Relaxed structures: RhTe6Br3

The amount of Se in RhTe6Br3 was varied, by putting it in place of one Te atom in cells of 40 and 20 atoms. In each cell the atoms and the lattice relaxed.

RhTe6Br3 (R-3c), relaxed in rev-vdW-DF2 (CP2K):
{"group": "R-3c", "cell": {"a": 14.902, "c": 9.989}, "sites": [["Br", "18e", 0, 0.2737, 0.25], ["Rh", "6a", 0, 0, 0.25], ["Te", "36f", 0.0752, 0.1733, 0.5947]]}

Se substituting for Te in RhTe6Br3 (R-3c), 4.17% Se, relaxed in r2SCAN+D3(BJ) (our DFT code):
40
Lattice="0.0195 8.5765 6.565 7.2991 4.2171 -6.4534 -7.4134 4.2603 -6.5508" pbc="T T T"
Rh -0.107 8.483 -10.55
Te 0.066 6.275 -9.039
Te -1.992 9.478 -8.952
Te 1.702 9.721 -9.02
Te -5.429 5.196 -7.493
Te 5.48 5.464 -7.37
Se -0.248 10.522 -7.267
Te -0.275 14.838 -7.341
Te -1.903 7.221 -7.175
Te 1.915 7.508 -7.213
Br 1.914 5.046 -5.657
Br -4.039 8.51 -5.655
Rh -0.061 8.503 -5.705
Br 1.871 11.94 -5.672
Te 1.93 9.526 -4.221
Te -1.851 9.793 -4.186
Br -3.473 4.375 -4.069
Te -0.211 6.366 -4.138
Br -2.117 13.636 -3.96
Br 5.421 7.701 -3.915
Br 2.014 3.425 -2.449
Br -5.448 9.372 -2.414
Te 1.789 7.303 -2.314
Te -2.028 7.623 -2.306
Te 0.142 10.736 -2.339
Br 3.326 12.805 -2.336
Br -2.054 5.124 -0.758
Rh -0.027 8.559 -0.79
Br 3.962 8.518 -0.744
Br -2.002 12.007 -0.737
Te 0.141 6.359 0.735
Te 1.809 9.788 0.729
Te -2 9.516 0.76
Te 0.19 2.197 0.91
Te -5.593 11.578 0.928
Te 5.315 11.857 1.054
Te -1.826 7.311 2.602
Te 1.969 7.593 2.576
Te -0.172 10.748 2.589
Rh 0.002 8.555 4.118

Se substituting for Te in RhTe6Br3 (R-3c), 4.17% Se, relaxed in rVV10 (our DFT code):
40
Lattice="0.0211 8.5958 6.6948 7.2937 4.216 -6.5654 -7.4841 4.3014 -6.723" pbc="T T T"
Rh -0.175 8.529 -10.777
Te 0.006 6.28 -9.244
Te 1.677 9.785 -9.222
Te -2.086 9.544 -9.133
Te -5.467 5.249 -7.69
Te 5.437 5.484 -7.494
Te -0.364 14.856 -7.506
Te 1.896 7.524 -7.383
Se -0.279 10.605 -7.407
Te -1.99 7.247 -7.328
Br 1.901 5.006 -5.793
Rh -0.104 8.537 -5.828
Br -4.176 8.551 -5.787
Br 1.889 12.035 -5.84
Te 1.931 9.562 -4.317
Te -1.922 9.849 -4.274
Br -3.444 4.41 -4.209
Te -0.253 6.358 -4.232
Br -2.238 13.621 -4.057
Br 5.369 7.774 -3.997
Br 2.073 3.502 -2.512
Br -5.509 9.344 -2.526
Te 1.789 7.312 -2.372
Te -2.1 7.637 -2.352
Te 0.109 10.808 -2.393
Br 3.219 12.823 -2.379
Br -2.124 5.066 -0.801
Br 4.025 8.531 -0.766
Rh -0.055 8.589 -0.81
Br -2.06 12.112 -0.76
Te 0.118 6.345 0.734
Te 1.821 9.828 0.736
Te -2.054 9.562 0.782
Te 0.189 2.24 0.928
Te -5.626 11.618 0.906
Te 5.277 11.862 1.109
Te 1.983 7.584 2.619
Te -0.182 10.81 2.649
Te -1.877 7.313 2.655
Rh -0.008 8.571 4.201

Se substituting for Te in RhTe6Br3 (R-3c), 4.17% Se, relaxed in rev-vdW-DF2 (CP2K):
40
Lattice="0.0117 8.6307 6.662 7.3648 4.2559 -6.5735 -7.4852 4.3117 -6.6705" pbc="T T T"
Rh -0.112 8.578 -10.741
Te 0.067 6.325 -9.218
Te 1.725 9.843 -9.18
Te -2.035 9.586 -9.114
Te -5.465 5.265 -7.631
Te 5.512 5.529 -7.508
Te -0.299 14.945 -7.501
Se -0.222 10.632 -7.361
Te -1.939 7.286 -7.311
Te 1.951 7.573 -7.349
Br 1.955 5.042 -5.779
Br -4.141 8.587 -5.771
Rh -0.061 8.581 -5.816
Br 1.9 12.078 -5.837
Te 1.969 9.601 -4.297
Te -1.888 9.894 -4.278
Br -3.448 4.428 -4.172
Te -0.222 6.39 -4.229
Br -2.183 13.702 -4.058
Br 5.436 7.824 -4.001
Br 2.062 3.513 -2.499
Br -5.489 9.394 -2.493
Te 1.818 7.353 -2.362
Te -2.072 7.677 -2.359
Te 0.136 10.85 -2.382
Br 3.284 12.901 -2.415
Br -2.109 5.108 -0.795
Rh -0.035 8.626 -0.816
Br 4.051 8.572 -0.768
Br -2.069 12.146 -0.787
Te 0.138 6.382 0.722
Te 1.832 9.875 0.727
Te -2.049 9.591 0.755
Te 0.189 2.242 0.937
Te -5.634 11.669 0.933
Te 5.339 11.938 1.06
Te -1.868 7.347 2.634
Te 1.996 7.631 2.614
Te -0.184 10.851 2.63
Rh -0.008 8.612 4.176

Se substituting for Te in RhTe6Br3 (R-3c), 8.33% Se, relaxed in r2SCAN+D3(BJ) (our DFT code):
20
Lattice="7.3461 4.2624 3.3841 -7.3098 4.3479 3.1962 0.0924 -8.5181 3.1732" pbc="T T T"
Rh 0.024 0.035 2.431
Te 0.2 -2.177 3.934
Br -5.269 -0.77 3.925
Te 0.298 -6.31 4.041
Te -1.85 1.03 4.045
Te 1.845 1.264 3.951
Br 3.431 -4.278 4.137
Te -5.491 3.112 4.092
Br 1.971 5.122 4.173
Te 5.35 3.365 4.314
Te -5.246 -3.188 5.351
Te 5.629 -2.996 5.6
Se -0.103 2.064 5.72
Br -3.344 4.482 5.679
Te -0.134 6.429 5.679
Br -1.74 -4.995 5.756
Te -1.753 -1.237 5.814
Te 2.058 -0.95 5.754
Br 5.316 0.872 5.865
Rh 0.096 0.047 7.274

Se substituting for Te in RhTe6Br3 (R-3c), 8.33% Se, relaxed in rVV10 (our DFT code):
20
Lattice="7.377 4.2333 3.5044 -7.3407 4.3965 3.2114 0.1596 -8.5443 3.247" pbc="T T T"
Rh 0.038 0.044 2.489
Br -5.174 -0.679 3.922
Te 0.227 -2.211 4.008
Te 1.905 1.284 4.033
Te 0.365 -6.291 4.131
Te -5.481 3.143 4.128
Te -1.858 1.055 4.16
Br 1.979 5.063 4.243
Br 3.418 -4.328 4.269
Te 5.348 3.328 4.476
Te -5.175 -3.164 5.416
Br -3.264 4.505 5.738
Te 5.691 -3.026 5.782
Te -0.146 6.408 5.808
Br -1.704 -4.953 5.861
Te 2.128 -0.983 5.864
Se -0.041 2.104 5.869
Te -1.745 -1.254 5.953
Br 5.297 0.77 6.04
Rh 0.151 0.038 7.438

Se substituting for Te in RhTe6Br3 (R-3c), 8.33% Se, relaxed in rev-vdW-DF2 (CP2K):
20
Lattice="7.4157 4.2603 3.4254 -7.3957 4.3782 3.2306 0.1122 -8.5843 3.2595" pbc="T T T"
Rh 0.027 0.034 2.481
Br -5.287 -0.745 3.944
Te 0.203 -2.227 3.987
Te 1.878 1.278 4.036
Te -1.885 1.039 4.126
Te 0.323 -6.331 4.161
Br 3.422 -4.314 4.2
Te -5.537 3.122 4.154
Br 1.971 5.061 4.182
Te 5.382 3.358 4.383
Te -5.264 -3.227 5.471
Te 5.693 -3.024 5.713
Br -3.331 4.486 5.733
Te -0.169 6.411 5.744
Br -1.778 -4.993 5.848
Te -1.784 -1.269 5.916
Te 2.096 -1.002 5.858
Br 5.317 0.796 5.948
Se -0.061 2.071 5.867
Rh 0.104 0.017 7.404
